Crystal record: Cu3BiSe4 (C2/m)

Cu3BiSe4 was derived from Ag3BiSe4 (C2/m) by replacing Ag by Cu.

How was it computed?
VASP relaxed the cell in PBEsol, with PBE PAW potentials (Cu, Se, Bi_d), a 520 eV cutoff, Gaussian smearing of 0.1 eV. That geometry also served for the hybrid HSE06 (VASP). A copy was also relaxed with the machine-learned potential PET-OMAD-S and r2SCAN (VASP).

Computing times, on virtual CPUs of a shared Intel Xeon server
Method | k-points | One run
PBEsol (VASP) | 6×6×9 | 5.2 min on 1 CPU
OFR2 (VASP) | 6×6×9 | 2.7 min on 4 CPUs
r2SCAN (VASP) | 6×6×9 | 3.5 min on 8 CPUs
HSE06 (VASP) | 6×6×8 | 36 min on 16 CPUs
PET-OMAD-S | n/a | under 1 s on 1 CPU
One run is the wall time to compute the 8-atom cell from scratch, at fixed geometry with those k-points, plus any analysis of its bands, orbitals and charges, which differs between methods. HSE06 (VASP) takes its exact exchange from every second k-point along each axis.

HSE06 tends to make a metal's bands too wide and its moments too large, so a GGA is often nearer to measurement. The density of states is a broadened average over interpolated bands, and can be 20% or more from the value at the Fermi level itself.

What does the calculation predict?
Formation energy (eV/atom): PBEsol gives −0.126, PET-OMAD-S gives −0.125, r2SCAN gives −0.169
Volume per atom (Å³): PBEsol gives 19.75, PET-OMAD-S gives 19.69, r2SCAN gives 20.54
Density of states at E_F (states/eV per atom): PBEsol gives 0.41, HSE06 gives 0.29, r2SCAN gives 0.40

It has no band gap in PBEsol, and the states at the Fermi level are mainly Se p and Cu d. It has none in HSE06 either.

What is known of its stability?
At 0 K, PET-OMAD-S finds it unstable, with imaginary vibration at the zone centre (down to 39i cm⁻¹).

Where are the atoms?
Monoclinic, C2/m (No. 12), with a = 10.331 Å, b = 7.604 Å, c = 4.030 Å, β = 93.5°
Se 4h (0, 0.224, 1/2), 4i (0.2303, 0, 0.149)
Cu 2a (0, 0, 0), 4f (1/4, 1/4, 1/2)
Bi 2b (0, 1/2, 0)